Relaxed structures: LiO

One point defect at a time was put into LiO: O vacancy (site 1 of 2); Li vacancy (site 1 of 2); Li interstitial. The perfect cell has 36 atoms. Its lattice was held, and the atoms relaxed.

LiO (started in P-62m), relaxed in revPBE (VASP):
{"group": "P31m", "cell": {"a": 5.468, "c": 4.064}, "sites": [["Li", "3c", 0, 0.3519, 0], ["Li", "3c", 0, 0.6862, 0.5], ["O", "1a", 0, 0, 0.1889], ["O", "1a", 0, 0, 0.8113], ["O", "2b", "1/3", "2/3", 0.3101], ["O", "2b", "1/3", "2/3", 0.6898]]}

A neutral O vacancy (site 1 of 2) in LiO (P-62m), 36-atom cell, relaxed in PBEsol (Quantum ESPRESSO):
{"group": "R3", "cell": {"a": 9.223, "c": 11.82}, "sites": [["Li", "9b", 0.0988, 0.5375, 0.5023], ["Li", "9b", 0.1001, 0.2276, 0.4985], ["Li", "9b", 0.1012, 0.2216, 0.1688], ["Li", "9b", 0.2008, 0.1097, 0.3271], ["Li", "9b", 0.204, 0.7684, 0.6582], ["Li", "9b", 0.2127, 0.7655, 0.3315], ["O", "3a", 0, 0, 0.2263], ["O", "3a", 0, 0, 0.4489], ["O", "3a", 0, 0, 0.5801], ["O", "3a", 0, 0, 0.8014], ["O", "3a", 0, 0, 0.9311], ["O", "9b", 0.001, 0.6654, 0.7631], ["O", "9b", 0.0014, 0.6652, 0.2242], ["O", "9b", 0.0018, 0.3341, 0.2678], ["O", "9b", 0.0049, 0.3368, 0.7284]]}

A neutral O vacancy (site 1 of 2) in LiO (P-62m), 36-atom cell, relaxed in revPBE (VASP):
{"group": "R3", "cell": {"a": 9.471, "c": 12.193}, "sites": [["Li", "9b", 0.0983, 0.5386, 0.5001], ["Li", "9b", 0.1004, 0.214, 0.1659], ["Li", "9b", 0.1028, 0.5396, 0.1626], ["Li", "9b", 0.2029, 0.1069, 0.3257], ["Li", "9b", 0.2053, 0.7716, 0.6564], ["Li", "9b", 0.208, 0.7698, 0.3218], ["O", "3a", 0, 0, 0.2345], ["O", "3a", 0, 0, 0.4643], ["O", "3a", 0, 0, 0.5932], ["O", "3a", 0, 0, 0.8372], ["O", "3a", 0, 0, 0.9648], ["O", "9b", 0.0007, 0.6684, 0.5544], ["O", "9b", 0.0008, 0.3313, 0.7225], ["O", "9b", 0.0017, 0.3333, 0.2634], ["O", "9b", 0.0023, 0.6667, 0.7617]]}

A neutral Li vacancy (site 1 of 2) in LiO (P-62m), 36-atom cell, relaxed in PBEsol (Quantum ESPRESSO):
35
Lattice="-2.6624 4.6115 3.94 -2.6624 -4.6115 3.94 5.3249 0 3.94" pbc="T T T"
O -0.024 0.042 0.793
O -0.003 0.005 3.193
Li -0.987 1.71 3.798
Li -0.957 -1.658 3.95
Li 1.914 -0.001 3.95
O 0.005 -0.008 4.679
O 0.016 -3.07 5.173
O -2.594 -1.538 5.173
O 2.651 -1.549 5.173
O -2.667 1.541 5.152
O 2.629 1.477 5.173
O -0.001 3.08 5.152
Li -1.809 -3.186 5.915
Li 0.815 -1.412 5.922
Li -1.628 0.01 5.898
Li 3.664 -0.026 5.915
Li 0.805 1.415 5.898
Li -1.846 3.198 5.898
O -2.588 -1.544 6.648
O 2.631 1.47 6.648
O 0.015 -3.069 6.673
O 2.65 -1.548 6.673
O -2.673 1.542 6.656
O 0.001 3.086 6.656
O -0.023 0.04 7.097
Li -3.468 -0.087 7.753
Li 1.809 2.961 7.753
Li -0.958 1.659 7.88
Li 1.673 -2.897 8.018
Li -0.868 -1.639 7.984
Li 1.853 -0.067 7.984
O -0.024 0.042 8.583
Li -1.609 0.005 9.852
Li 0.8 1.396 9.852
O -0.025 0.044 11.128

A neutral Li vacancy (site 1 of 2) in LiO (P-62m), 36-atom cell, relaxed in revPBE (VASP):
35
Lattice="-2.734 4.7353 4.0644 -2.734 -4.7353 4.0644 5.4679 0 4.0644" pbc="T T T"
O -0.023 0.04 0.816
O 0 0 3.301
Li -0.996 1.725 3.893
Li -0.971 -1.685 4.081
Li 1.945 -0.002 4.081
O 0.005 -0.009 4.816
O -2.659 -1.581 5.345
O 2.699 1.512 5.345
O -2.743 1.576 5.325
O 0.007 3.163 5.325
O 0.018 -3.139 5.356
O 2.71 -1.585 5.356
Li -1.841 -3.264 6.095
Li 0.843 -1.46 6.119
Li -1.68 0.01 6.088
Li 3.747 -0.037 6.095
Li 0.831 1.46 6.088
Li -1.884 3.263 6.077
O -2.659 -1.591 6.844
O 2.708 1.507 6.844
O 0.014 -3.144 6.882
O 2.716 -1.584 6.882
O -2.751 1.578 6.857
O 0.009 3.171 6.857
O -0.027 0.046 7.323
Li -3.591 -0.111 7.958
Li 1.892 3.054 7.958
Li -0.977 1.692 8.133
Li 1.73 -2.996 8.288
Li -0.872 -1.666 8.261
Li 1.879 -0.078 8.261
O -0.033 0.057 8.837
Li -1.682 0.02 10.163
Li 0.824 1.467 10.163
O -0.032 0.056 11.494

A neutral Li interstitial in LiO (P-62m), 36-atom cell, spin-polarized, relaxed in PBEsol (Quantum ESPRESSO):
37
Lattice="-2.6624 4.6115 3.94 -2.6624 -4.6115 3.94 5.3249 0 3.94" pbc="T T T"
O 0.034 0 0.718
O -0.006 0 3.18
Li 1.884 0 3.922
Li -0.963 -1.642 3.954
Li -0.963 1.642 3.954
O 0.009 0 4.685
O -2.704 -1.492 5.013
O -2.704 1.492 5.013
O 2.632 -1.478 5.087
O 2.632 1.478 5.087
O 0.002 -3.068 5.183
O 0.002 3.068 5.183
Li -1.863 -3.083 5.942
Li 0.821 -1.447 5.894
Li -1.469 0 5.93
Li 3.701 0 5.854
Li 0.821 1.447 5.894
Li -1.863 3.083 5.942
Li -3.514 0 5.951
O 2.642 -1.487 6.643
O 2.642 1.487 6.643
O 0.005 -3.068 6.725
O 0.005 3.068 6.725
O -2.688 -1.487 6.815
O -2.688 1.487 6.815
O 0.049 0 7.167
Li 1.94 0 7.667
Li 1.735 -2.965 7.837
Li 1.735 2.965 7.837
Li -0.965 -1.644 7.895
Li -0.965 1.644 7.895
Li -3.396 0 8.151
O 0.035 0 8.674
Li 0.796 -1.688 9.801
Li 0.796 1.688 9.801
Li -1.635 0 9.898
O 0.05 0 11.028

A neutral Li interstitial in LiO (P-62m), 36-atom cell, spin-polarized, relaxed in revPBE (VASP):
37
Lattice="-2.734 4.7353 4.0644 -2.734 -4.7353 4.0644 5.4679 0 4.0644" pbc="T T T"
O 0.024 0 0.727
O -0.011 0 3.294
Li -0.986 -1.673 4.084
Li 1.917 0 4.05
Li -0.986 1.673 4.084
O 0.003 0 4.828
O -2.781 -1.531 5.174
O -2.781 1.531 5.174
O 2.693 -1.519 5.259
O 2.693 1.519 5.259
O -0.01 -3.155 5.369
O -0.01 3.155 5.369
Li 3.782 0 6.029
Li -1.908 -3.138 6.14
Li 0.848 -1.504 6.08
Li -1.503 0 6.116
Li 0.848 1.504 6.08
Li -1.908 3.138 6.14
Li -3.599 0 6.156
O 2.711 -1.525 6.83
O 2.711 1.525 6.83
O 0.007 -3.151 6.931
O 0.007 3.151 6.931
O -2.759 -1.526 7.029
O -2.759 1.526 7.029
O 0.05 0 7.396
Li 1.98 0 7.9
Li 1.806 -3.058 8.065
Li -0.988 -1.666 8.149
Li -0.988 1.666 8.149
Li 1.806 3.058 8.065
Li -3.509 0 8.433
O 0.023 0 8.931
Li 0.855 -1.77 10.093
Li 0.855 1.77 10.093
Li -1.689 0 10.217
O 0.044 0 11.381
